Crystal record: W2Ir3Pt3 (P-6m2)

W2Ir3Pt3 was modelled from W2Ir3Co3 (P-6m2) by replacing Co by Pt.

PBEsol: plane-wave DFT (VASP), gave the structure
SevenNet-l3i5: machine-learned potential, relaxed for itself
r2SCAN: meta-GGA DFT (GPAW), at the PBEsol geometry

Computing times, on virtual CPUs of a shared Intel Xeon server
Method | k-points | One run
PBEsol (VASP) | 8×8×9 | not given
r2SCAN (GPAW) | 8×8×9 | 4.5 min on 8 CPUs
MS0 (VASP) | 8×8×9 | not given
SevenNet-l3i5 | n/a | under 1 s on 1 CPU
One run is the wall time to compute the 8-atom cell from scratch, at fixed geometry with those k-points, plus any analysis of its bands, orbitals and charges, which differs between methods.

The density of states is a broadened average over interpolated bands, and can be 20% or more from the value at the Fermi level itself.

The crystal is hexagonal (P-6m2). Its primitive cell in JSON:
{"lattice_angstrom": [[-4.7851, 0.0, 2.7627], [4.7851, 0.0, 2.7627], [0.0, 4.4486, 0.0]], "species": ["Pt", "Pt", "Pt", "W", "W", "Ir", "Ir", "Ir"], "fractional": [[0.499, 0.501, 0.0], [0.0019, 0.501, 0.0], [0.499, 0.9981, 0.0], [0.0, 0.0, 0.0], [0.3333, 0.6667, 0.5], [0.8356, 0.1644, 0.5], [0.3287, 0.1644, 0.5], [0.8356, 0.6713, 0.5]]}

At 0 K, SevenNet-l3i5 finds no imaginary vibration in a supercell of 64 atoms.

Formation energy (eV/atom): PBEsol gives −0.239, SevenNet-l3i5 gives −0.280
Volume per atom (Å³): PBEsol gives 14.70, SevenNet-l3i5 gives 15.21
Bulk modulus (GPa): SevenNet-l3i5 gives 304
Density of states at E_F (states/eV per atom): PBEsol gives 0.94, r2SCAN gives 0.86

It has no band gap in PBEsol, and the states at the Fermi level are mainly Ir d, Pt d and W d.